Tetragonal Sr2CaAl7 from first principles

This crystal was modelled from Sr2MgAl7 (P-4m2) by replacing Mg by Ca.

Method
We optimised the atoms and lattice with plane-wave PBEsol in GPAW, keeping the symmetry. For comparison we relaxed it with the hybrid HSE06 (VASP) and the machine-learned potential MACE-MPA-0.

Computing times, on virtual CPUs of a shared Intel Xeon server
Method | k-points | One run
PBEsol (GPAW) | 8×8×3 | 2.6 min on 2 CPUs
r2SCAN (VASP) | 8×8×3 | not given
OFR2 (VASP) | 8×8×3 | not given
HSE06 (VASP) | 8×8×4 | not given
MACE-MPA-0 | n/a | under 1 s on 1 CPU
One run is the wall time to compute the 10-atom cell from scratch, at fixed geometry with those k-points, plus any analysis of its bands, orbitals and charges, which differs between methods. HSE06 (VASP) takes its exact exchange from every second k-point along each axis.

PBEsol: This metal's shear constants change too much with the k-mesh or smearing to give. HSE06 tends to make a metal's bands too wide and its moments too large, so a GGA is often nearer to measurement. The density of states is a broadened average over interpolated bands, and can be 20% or more from the value at the Fermi level itself.

Structure
The crystal is tetragonal (P-4m2). Its primitive cell in POSCAR format:
Sr2CaAl7
1.0
4.516 0 0
0 4.516 0
0 0 11.8157
Ca Al Sr
1 7 2
Direct
0 0 0
0.5 0.5 0
0.5 0.5 0.5
0 0 0.5
0 0.5 0.6259
0.5 0 0.3741
0 0.5 0.8467
0.5 0 0.1533
0 0.5 0.2721
0.5 0 0.7279

Stability
At 0 K, PBEsol finds no imaginary vibration at the zone centre.

Properties
Formation energy (eV/atom): PBEsol gives −0.158, HSE06 gives −0.192, MACE-MPA-0 gives −0.169
Volume per atom (Å³): PBEsol gives 24.10, HSE06 gives 24.65, MACE-MPA-0 gives 24.47
Bulk modulus (GPa): PBEsol gives 48, MACE-MPA-0 gives 43
Density of states at E_F (states/eV per atom): PBEsol gives 0.36, HSE06 gives 0.25
Highest phonon at Γ (cm⁻¹): PBEsol gives 350, MACE-MPA-0 gives 313

It has no band gap in PBEsol. It has none in HSE06 either. With 10×10×4 k-points in place of 8×8×3, PBEsol gives a density of states at E_F of 0.40 states/eV per atom.